Relaxed structures: Ni3Al

Hydrostatic pressure was applied to Ni3Al. The atoms and the lattice relaxed at each pressure.

Ni3Al (Pm-3m), spin-polarized, relaxed in PBE (SIESTA):
{"group": "Pm-3m", "cell": {"a": 3.575}, "sites": [["Al", "1a", 0, 0, 0], ["Ni", "3c", 0, 0.5, 0.5]]}

Ni3Al (Pm-3m), at 4 GPa, spin-polarized, relaxed in PBEsol (VASP):
{"group": "Pm-3m", "cell": {"a": 3.497}, "sites": [["Al", "1a", 0, 0, 0], ["Ni", "3c", 0, 0.5, 0.5]]}

Ni3Al (Pm-3m), at 8 GPa, spin-polarized, relaxed in PBEsol (VASP):
{"group": "Pm-3m", "cell": {"a": 3.476}, "sites": [["Al", "1a", 0, 0, 0], ["Ni", "3c", 0, 0.5, 0.5]]}

Ni3Al (Pm-3m), at 12 GPa, spin-polarized, relaxed in PBEsol (VASP):
{"group": "Pm-3m", "cell": {"a": 3.458}, "sites": [["Al", "1a", 0, 0, 0], ["Ni", "3c", 0, 0.5, 0.5]]}

Ni3Al (Pm-3m), at 16 GPa, spin-polarized, relaxed in PBEsol (VASP):
{"group": "Pm-3m", "cell": {"a": 3.44}, "sites": [["Al", "1a", 0, 0, 0], ["Ni", "3c", 0, 0.5, 0.5]]}

Ni3Al (Pm-3m), at 16 GPa, spin-polarized, relaxed in PBE (SIESTA):
{"group": "Pm-3m", "cell": {"a": 3.488}, "sites": [["Al", "1a", 0, 0, 0], ["Ni", "3c", 0, 0.5, 0.5]]}
